Relaxed structures: SnGe7

In SnGe7, every Sn atom was replaced by Si or Pb. Each began in the structure of SnGe7, and the atoms and the lattice relaxed within its symmetry.

SnGe7 (I-42m), relaxed in BEEF-vdW (VASP):
{"group": "I-42m", "cell": {"a": 5.917, "c": 11.815}, "sites": [["Ge", "2a", 0, 0, 0], ["Ge", "4d", 0, 0.5, 0.25], ["Ge", "8i", 0.238, 0.238, 0.8709], ["Sn", "2b", 0, 0, 0.5]]}

SnGe7 (I-42m), relaxed in WC (GPAW):
{"group": "I-42m", "cell": {"a": 5.796, "c": 11.574}, "sites": [["Ge", "2a", 0, 0, 0], ["Ge", "4d", 0, 0.5, 0.25], ["Ge", "8i", 0.2382, 0.2382, 0.8708], ["Sn", "2b", 0, 0, 0.5]]}

SnGe7 (I-42m), relaxed in r2SCAN+rVV10+SOC (our DFT code):
{"group": "I-42m", "cell": {"a": 5.77, "c": 11.521}, "sites": [["Ge", "2a", 0, 0, 0], ["Ge", "4d", 0, 0.5, 0.25], ["Ge", "8i", 0.2377, 0.2377, 0.8707], ["Sn", "2b", 0, 0, 0.5]]}

SnGe7 (I-42m), relaxed in HSE06 (our DFT code):
{"group": "I-42m", "cell": {"a": 5.799, "c": 11.581}, "sites": [["Ge", "2a", 0, 0, 0], ["Ge", "4d", 0, 0.5, 0.25], ["Ge", "8i", 0.2381, 0.2381, 0.8708], ["Sn", "2b", 0, 0, 0.5]]}

SnGe7 (I-42m), relaxed in LDA (CP2K):
{"group": "I-42m", "cell": {"a": 5.701, "c": 11.385}, "sites": [["Ge", "2a", 0, 0, 0], ["Ge", "4d", 0, 0.5, 0.25], ["Ge", "8i", 0.2382, 0.2382, 0.8709], ["Sn", "2b", 0, 0, 0.5]]}

SiGe7 (I-42m), relaxed in BEEF-vdW (VASP):
{"group": "I-42m", "cell": {"a": 5.745, "c": 11.49}, "sites": [["Ge", "2a", 0, 0, 0], ["Ge", "4d", 0, 0.5, 0.25], ["Ge", "8i", 0.245, 0.245, 0.3767], ["Si", "2b", 0, 0, 0.5]]}

SiGe7 (I-42m), relaxed in r2SCAN+rVV10+SOC (our DFT code):
{"group": "I-42m", "cell": {"a": 5.623, "c": 11.246}, "sites": [["Ge", "2a", 0, 0, 0], ["Ge", "4d", 0, 0.5, 0.25], ["Ge", "8i", 0.2462, 0.2462, 0.3764], ["Si", "2b", 0, 0, 0.5]]}

SiGe7 (I-42m), relaxed in HSE06 (our DFT code):
{"group": "I-42m", "cell": {"a": 5.651, "c": 11.302}, "sites": [["Ge", "2a", 0, 0, 0], ["Ge", "4d", 0, 0.5, 0.25], ["Ge", "8i", 0.246, 0.246, 0.3764], ["Si", "2b", 0, 0, 0.5]]}

PbGe7 (I-42m), relaxed in BEEF-vdW (VASP):
{"group": "I-42m", "cell": {"a": 5.974, "c": 11.926}, "sites": [["Ge", "2a", 0, 0, 0], ["Ge", "4d", 0, 0.5, 0.25], ["Ge", "8i", 0.233, 0.233, 0.869], ["Pb", "2b", 0, 0, 0.5]]}

PbGe7 (I-42m), relaxed in WC (GPAW):
{"group": "I-42m", "cell": {"a": 5.841, "c": 11.663}, "sites": [["Ge", "2a", 0, 0, 0], ["Ge", "4d", 0, 0.5, 0.25], ["Ge", "8i", 0.2337, 0.2337, 0.8692], ["Pb", "2b", 0, 0, 0.5]]}

PbGe7 (I-42m), relaxed in r2SCAN+rVV10+SOC (our DFT code):
{"group": "I-42m", "cell": {"a": 5.81, "c": 11.602}, "sites": [["Ge", "2a", 0, 0, 0], ["Ge", "4d", 0, 0.5, 0.25], ["Ge", "8i", 0.2335, 0.2335, 0.8691], ["Pb", "2b", 0, 0, 0.5]]}

PbGe7 (I-42m), relaxed in HSE06 (our DFT code):
{"group": "I-42m", "cell": {"a": 5.842, "c": 11.665}, "sites": [["Ge", "2a", 0, 0, 0], ["Ge", "4d", 0, 0.5, 0.25], ["Ge", "8i", 0.2339, 0.2339, 0.8693], ["Pb", "2b", 0, 0, 0.5]]}

PbGe7 (I-42m), relaxed in LDA (CP2K):
{"group": "I-42m", "cell": {"a": 5.734, "c": 11.447}, "sites": [["Ge", "2a", 0, 0, 0], ["Ge", "4d", 0, 0.5, 0.25], ["Ge", "8i", 0.2348, 0.2348, 0.8697], ["Pb", "2b", 0, 0, 0.5]]}
